Relaxed structures: NpO2F2

Sheets with different numbers of (0001) layers were taken from layered NpO2F2, stacked as in the bulk. Indices refer to the conventional cell of the ordered crystal (R-3m). Each sheet stands free in vacuum, and its atoms and in-plane lattice relaxed.

A sheet of NpO2F2 (R-3m), 1 layer, spin-polarized, relaxed in rVV10:
5
Lattice="4.2348 0 0 -2.1174 3.6674 0 0 0 16.5477" pbc="T T F"
O 0 0 6.5
Np 0 0 8.274
F 2.117 1.222 8.274
F 0 2.445 8.274
O 0 0 10.048

A sheet of NpO2F2 (R-3m), 1 layer, spin-polarized, relaxed in r2SCAN+D3(BJ):
5
Lattice="4.1707 0 0 -2.0854 3.6119 0 0 0 16.5477" pbc="T T F"
O 0 0 6.546
Np 0 0 8.274
F 2.085 1.204 8.274
F 0 2.408 8.274
O 0 0 10.001

A sheet of NpO2F2 (R-3m), 2 layers, spin-polarized, relaxed in rVV10:
10
Lattice="4.2351 0 0 -2.1175 3.6677 0 0 0 21.5062" pbc="T T F"
O 0 0 6.471
Np 0 0 8.244
F 0 2.445 8.186
F 2.118 1.223 8.309
O 0 0 10.019
O 0 2.445 11.488
F 2.118 1.223 13.197
F 0 0 13.32
Np 0 2.445 13.262
O 0 2.445 15.036

A sheet of NpO2F2 (R-3m), 2 layers, spin-polarized, relaxed in r2SCAN+D3(BJ):
10
Lattice="4.1714 0 0 -2.0857 3.6126 0 0 0 21.5062" pbc="T T F"
O 0 0 6.457
Np 0 0 8.185
F 2.086 1.204 8.192
F 0 2.408 8.183
O 0 0 9.912
O 0 2.408 11.594
F 0 0 13.323
F 2.086 1.204 13.314
Np 0 2.408 13.321
O 0 2.408 15.049

A sheet of NpO2F2 (R-3m), 3 layers, spin-polarized, relaxed in rVV10:
15
Lattice="4.235 0 0 -2.1175 3.6676 0 0 0 26.4647" pbc="T T F"
O 0 0 6.468
Np 0 0 8.241
F 0 2.445 8.178
F 2.117 1.223 8.311
O 0 0 10.016
O 0 2.445 11.459
F 2.117 1.223 13.126
Np 0 2.445 13.232
F 0 0 13.339
O 0 2.445 15.006
O 2.117 1.223 16.449
F 0 0 18.154
Np 2.117 1.223 18.223
F 0 2.445 18.286
O 2.117 1.223 19.997
